LuAl3O6 (R-3)

LuAl3O6 was built from InAl3O6 (R3; itself made from Al2O3 by substitution) by rearranging the Al and In atoms into a pattern of space group R-3, then replacing In by Lu.

How was it computed?
Structure relaxed by PBE in the program Quantum ESPRESSO. Also run on that structure: the hybrid HSE06@PBE (GPAW). Relaxed separately: the machine-learned potential SevenNet-l3i5+D3(BJ).

Computing times, on virtual CPUs of a shared server
Method | k-points | One run
PBE (Quantum ESPRESSO) | 5×5×5 | 3 min on 8 CPUs
r2SCAN (VASP) | 5×5×5 | not given
HSE06@PBE (GPAW) | 3×3×3 | not given
SevenNet-l3i5+D3(BJ) | n/a | 2.4 s on 1 CPU
One run is the wall time to compute the 20-atom cell from scratch, at fixed geometry with those k-points, plus any analysis of its bands, orbitals and charges, which differs between methods.

PBE (Quantum ESPRESSO): With a pseudopotential that has Lu's f shell in the core, Lu's bonds to O and F come out up to 2% shorter than in all-electron runs with the same functional, and volumes up to 6% smaller.

What does the calculation predict?
Method | Band gap (eV) | Formation energy (eV/atom) | Volume per atom (Å³) | Bulk modulus (GPa)
PBE | 4.76 | −3.061 | 9.81 | n/a
HSE06@PBE | 6.69 | n/a | n/a | n/a
SevenNet-l3i5+D3(BJ) | n/a | −3.169 | 9.70 | 200

In PBE the valence edge is mainly O p; the conduction edge is mainly O s and Al s.

What is known of its stability?
At 0 K, SevenNet-l3i5+D3(BJ) finds no imaginary vibration in a supercell of 80 atoms.

Where are the atoms?
The crystal is trigonal (R-3). Its primitive cell in extended XYZ format, in Å:
20
Lattice="2.5007 4.3314 0 2.5007 -4.3314 0 -2.5007 1.4438 -9.0597" pbc="T T T"
O 0.798 1.521 -1.201
O 0.555 4.433 -5.682
O 1.716 2.957 -3.329
O -0.885 1.735 -7.908
O 3.286 -0.069 -1.201
O 0.885 -1.735 -5.682
O 0.918 -1.451 -1.201
O 1.06 1.634 -5.682
O 1.583 0.008 -3.329
O 1.44 2.697 -7.908
O 1.703 -2.965 -3.329
O 1.945 -0.101 -7.908
Al 2.501 1.444 -6.975
Al 2.501 -1.444 -2.511
Al 0 2.888 -6.614
Al 0 0 -2.018
Al 2.501 1.444 -0.367
Al 2.501 1.444 -4.163
Lu 0 0 -4.912
Lu 0 0 -8.677